Relaxed structures: Au14CuGe

One point defect at a time was put into Au14CuGe: Au vacancy (site 3 of 7); Au vacancy (site 4 of 7). The perfect cell has 32 atoms. Its lattice was held, and the atoms relaxed.

Au14CuGe (Amm2), relaxed in r2SCAN:
{"group": "Amm2", "cell": {"a": 9.476, "b": 6.1, "c": 9.554}, "sites": [["Au", "2b", 0.5, 0, 0.3668], ["Au", "2b", 0.5, 0, 0.8666], ["Au", "4c", 0.2445, 0, 0.1822], ["Au", "4c", 0.255, 0, 0.6847], ["Au", "4d", 0, 0.2443, 0.744], ["Au", "4e", 0.5, 0.2466, 0.1147], ["Au", "8f", 0.2378, 0.2482, 0.9351], ["Cu", "2a", 0, 0, 0.0001], ["Ge", "2a", 0, 0, 0.4934]]}

Au14CuGe (Amm2), relaxed in PBEsol:
{"group": "Amm2", "cell": {"a": 9.384, "b": 5.948, "c": 9.6}, "sites": [["Au", "2b", 0.5, 0, 0.3642], ["Au", "2b", 0.5, 0, 0.8642], ["Au", "4c", 0.2451, 0, 0.1823], ["Au", "4c", 0.2536, 0, 0.684], ["Au", "4d", 0, 0.246, 0.747], ["Au", "4e", 0.5, 0.2474, 0.1126], ["Au", "8f", 0.2395, 0.2481, 0.9348], ["Cu", "2a", 0, 0, 0.0016], ["Ge", "2a", 0, 0, 0.4975]]}

Au14CuGe (Amm2), relaxed in r2SCAN+D3(BJ):
{"group": "Amm2", "cell": {"a": 9.415, "b": 6.034, "c": 9.534}, "sites": [["Au", "2b", 0.5, 0, 0.3679], ["Au", "2b", 0.5, 0, 0.8677], ["Au", "4c", 0.2453, 0, 0.1822], ["Au", "4c", 0.2547, 0, 0.6848], ["Au", "4d", 0, 0.2451, 0.7426], ["Au", "4e", 0.5, 0.2469, 0.1158], ["Au", "8f", 0.2376, 0.2484, 0.9351], ["Cu", "2a", 0, 0, 0.9984], ["Ge", "2a", 0, 0, 0.4931]]}

A neutral Au vacancy (site 3 of 7) in Au14CuGe (Amm2), 32-atom cell, relaxed in r2SCAN:
31
Lattice="0 -6.0995 0 9.4756 0 0 0 0 9.5541" pbc="T T T"
Au 2.563 -3.05 1.586
Au 4.832 -4.645 1.657
Au 4.832 -1.455 1.657
Au 0.299 -4.657 1.788
Au 0.299 -1.442 1.788
Au 7.289 0 1.815
Au 7.291 -3.05 1.894
Au 2.874 -4.59 3.92
Cu 0.681 -3.05 3.944
Au 2.874 -1.509 3.92
Au 5.343 -3.05 4.016
Ge 0.638 0 4.008
Au 5.371 0 4.058
Au 7.95 -4.539 4.295
Au 7.95 -1.56 4.295
Au 1.957 -3.05 6.304
Au 1.934 0 6.319
Au 4.361 -4.579 6.407
Au 4.361 -1.52 6.407
Au 6.717 -3.05 6.51
Au 6.764 0 6.531
Au 9.1 -4.549 6.929
Au 9.1 -1.55 6.929
Au 1.844 -4.641 8.848
Au 4.29 -3.05 8.825
Au 1.844 -1.459 8.848
Au 4.29 0 8.84
Au 6.773 -4.58 8.971
Au 6.773 -1.519 8.971
Ge 9.055 -3.05 9.234
Cu 9.044 0 9.161

A neutral Au vacancy (site 3 of 7) in Au14CuGe (Amm2), 32-atom cell, relaxed in PBEsol:
31
Lattice="0 -5.9477 0 9.384 0 0 0 0 9.6003" pbc="T T T"
Au 4.785 -4.527 1.609
Au 2.543 -2.974 1.636
Au 4.785 -1.421 1.609
Au 7.206 -2.974 1.797
Au 7.229 0 1.767
Au 0.292 -4.519 1.914
Au 0.292 -1.429 1.914
Au 2.795 -4.465 3.973
Au 5.252 -2.974 3.978
Au 2.795 -1.483 3.973
Au 5.256 0 4.027
Au 7.76 -4.44 4.227
Cu 0.592 -2.974 4.185
Au 7.76 -1.508 4.227
Ge 0.6 0 4.223
Au 4.412 -4.451 6.389
Au 4.412 -1.497 6.389
Au 2.041 -2.974 6.458
Au 6.751 -2.974 6.492
Au 2.055 0 6.485
Au 6.76 0 6.508
Au 9.093 -4.455 6.865
Au 9.093 -1.492 6.865
Au 4.221 -2.974 8.829
Au 4.222 0 8.823
Au 6.695 -4.476 8.941
Au 6.695 -1.472 8.941
Au 1.783 -4.513 8.996
Au 1.783 -1.435 8.996
Ge 8.945 -2.974 9.235
Cu 8.942 0 9.219

A neutral Au vacancy (site 3 of 7) in Au14CuGe (Amm2), 32-atom cell, relaxed in r2SCAN+D3(BJ):
31
Lattice="0 -6.0345 0 9.415 0 0 0 0 9.5345" pbc="T T T"
Au 2.684 -3.017 1.467
Au 4.91 -4.598 1.654
Au 4.91 -1.437 1.654
Au 0.454 -4.613 1.765
Au 0.454 -1.421 1.765
Au 7.359 0 1.889
Au 7.386 -3.017 1.98
Au 2.755 -4.525 3.827
Au 2.755 -1.51 3.827
Cu 0.512 -3.017 3.923
Au 5.246 -3.017 4.019
Ge 0.488 0 3.992
Au 5.228 0 4.069
Au 7.764 -4.507 4.375
Au 7.764 -1.528 4.375
Au 1.826 -3.017 6.213
Au 1.808 0 6.219
Au 4.205 -4.531 6.352
Au 4.205 -1.503 6.352
Au 6.558 -3.017 6.587
Au 6.592 0 6.601
Au 8.961 -4.506 6.953
Au 8.961 -1.528 6.953
Au 1.929 -4.588 8.732
Au 1.929 -1.447 8.732
Au 4.399 -3.017 8.76
Au 4.366 0 8.81
Au 6.85 -4.533 9.04
Au 6.85 -1.501 9.04
Ge 9.117 -3.017 9.24
Cu 9.108 0 9.162

A neutral Au vacancy (site 4 of 7) in Au14CuGe (Amm2), 32-atom cell, relaxed in r2SCAN:
31
Lattice="0 -6.0995 0 9.4756 0 0 0 0 9.5541" pbc="T T T"
Au 4.738 -4.596 1.075
Au 4.738 -1.504 1.075
Au 2.411 -3.05 1.725
Au 2.326 0 1.709
Au 7.191 0 1.744
Au 7.042 -3.05 1.823
Au 0.022 -4.535 2.345
Au 0.022 -1.564 2.345
Au 4.705 -3.05 3.507
Au 4.775 0 3.494
Au 2.281 -4.612 4.197
Au 7.288 -4.592 4.196
Au 2.281 -1.488 4.197
Au 7.288 -1.507 4.196
Cu 0.036 -3.05 4.803
Ge 0.184 0 4.842
Au 4.645 -4.587 5.864
Au 4.645 -1.513 5.864
Au 2.284 -3.05 6.5
Au 7.122 -3.05 6.526
Au 6.973 0 6.589
Au 9.473 -4.647 7.099
Au 9.473 -1.452 7.099
Au 4.625 0 8.238
Au 4.697 -3.05 8.251
Au 2.243 -4.651 8.826
Au 2.243 -1.448 8.826
Au 7.212 -4.556 8.956
Au 7.212 -1.543 8.956
Ge 0.101 -3.05 9.476
Cu 9.463 0 9.534

A neutral Au vacancy (site 4 of 7) in Au14CuGe (Amm2), 32-atom cell, relaxed in PBEsol:
31
Lattice="0 -5.9477 0 9.384 0 0 0 0 9.6003" pbc="T T T"
Cu 9.38 0 0.005
Au 4.688 -4.477 1.053
Au 4.688 -1.471 1.053
Au 2.381 -2.974 1.749
Au 2.307 0 1.733
Au 6.997 -2.974 1.795
Au 7.103 0 1.752
Au 0.021 -4.436 2.393
Au 0.021 -1.512 2.393
Au 4.682 -2.974 3.497
Au 4.715 0 3.482
Au 2.263 -4.486 4.223
Au 7.181 -4.465 4.198
Au 2.263 -1.462 4.223
Au 7.181 -1.483 4.198
Cu 0.028 -2.974 4.848
Ge 0.131 0 4.877
Au 4.61 -4.474 5.868
Au 4.61 -1.473 5.868
Au 2.28 -2.974 6.546
Au 7.056 -2.974 6.557
Au 6.95 0 6.59
Au 0.016 -4.515 7.165
Au 0.016 -1.432 7.165
Au 4.606 0 8.249
Au 4.662 -2.974 8.262
Au 2.239 -4.516 8.894
Au 2.239 -1.431 8.894
Au 7.126 -4.459 8.981
Au 7.126 -1.489 8.981
Ge 0.053 -2.974 9.571

A neutral Au vacancy (site 4 of 7) in Au14CuGe (Amm2), 32-atom cell, relaxed in r2SCAN+D3(BJ):
31
Lattice="0 -6.0345 0 9.415 0 0 0 0 9.5345" pbc="T T T"
Au 4.708 -4.543 1.083
Au 4.708 -1.491 1.083
Au 2.397 -3.017 1.73
Au 2.318 0 1.709
Au 7.134 0 1.74
Au 7.004 -3.017 1.81
Au 0.023 -4.491 2.328
Au 0.023 -1.543 2.328
Au 4.683 -3.017 3.516
Au 4.743 0 3.495
Au 2.261 -4.565 4.195
Au 7.235 -4.539 4.182
Au 2.261 -1.469 4.195
Au 7.235 -1.495 4.182
Cu 0.033 -3.017 4.78
Ge 0.153 0 4.815
Au 4.606 -4.545 5.866
Au 4.606 -1.489 5.866
Au 2.278 -3.017 6.49
Au 7.07 -3.017 6.512
Au 6.94 0 6.567
Au 0.009 -4.596 7.071
Au 0.009 -1.439 7.071
Au 4.674 -3.017 8.243
Au 4.607 0 8.235
Au 2.231 -4.596 8.811
Au 2.231 -1.438 8.811
Au 7.171 -4.512 8.931
Au 7.171 -1.523 8.931
Ge 0.086 -3.017 9.453
Cu 9.406 0 9.508
